Cd2ZnF6 (Immm)

Cd2ZnF6 was derived from Ca2MgF6 (Immm; itself made from CaF2 by substitution) by replacing Mg by Zn, then replacing Ca by Cd.

GPAW relaxed the cell in PBEsol, with GPAW's PBE PAW data sets, plane waves to 600 eV, Gaussian smearing of 0.02 eV. That geometry also served for the hybrid HSE06@PBE (GPAW) and GLLB-SC (GPAW). A copy was also relaxed with the machine-learned potential PET-MAD-S 1.6.

Computing times, on virtual CPUs of a shared server
Method | k-points | One run
PBEsol (GPAW) | 7×7×7 | 2.7 min on 4 CPUs
GLLB-SC (GPAW) | 7×7×7 | 2.8 min on 2 CPUs
HSE06@PBE (GPAW) | 4×4×4 | 5.6 min on 4 CPUs
PET-MAD-S 1.6 | n/a | under 1 s on 1 CPU
One run is the wall time to compute the 9-atom cell from scratch, at fixed geometry with those k-points, plus any analysis of its bands, orbitals and charges, which differs between methods.

A machine-learned potential finds that this structure, once disturbed, distorts and gains at least 39 meV per atom.

Property | Method and value
Band gap (eV) | PBEsol gives 2.95, HSE06@PBE gives 5.20, GLLB-SC gives 6.20
Formation energy (eV/atom) | PBEsol gives −2.143, PET-MAD-S 1.6 gives −2.486
Volume per atom (Å³) | PBEsol gives 12.08, PET-MAD-S 1.6 gives 12.11
Harmonic-mean electron mass (m_e) | PBEsol gives 0.369, GLLB-SC gives 0.465

In PBEsol the gap is indirect; the valence edge is mainly F p; the conduction edge is mainly Cd s and Zn s.

At 0 K, PET-MAD-S 1.6 finds it unstable against strain.

{"space_group": "Immm (No. 71)", "abc_angstrom": [3.76, 5.269, 10.973], "angles": [90, 90, 90], "sites": [["F", "8l", 0, 0.2416, 0.3411], ["F", "4g", 0, 0.2668, 0], ["Zn", "2c", 0, 0, 0.5], ["Cd", "4i", 0, 0, 0.1645]]}

Zn has 8 F at 2.16 to 2.25 Å; Cd has 8 F at 2.29 to 2.32 Å.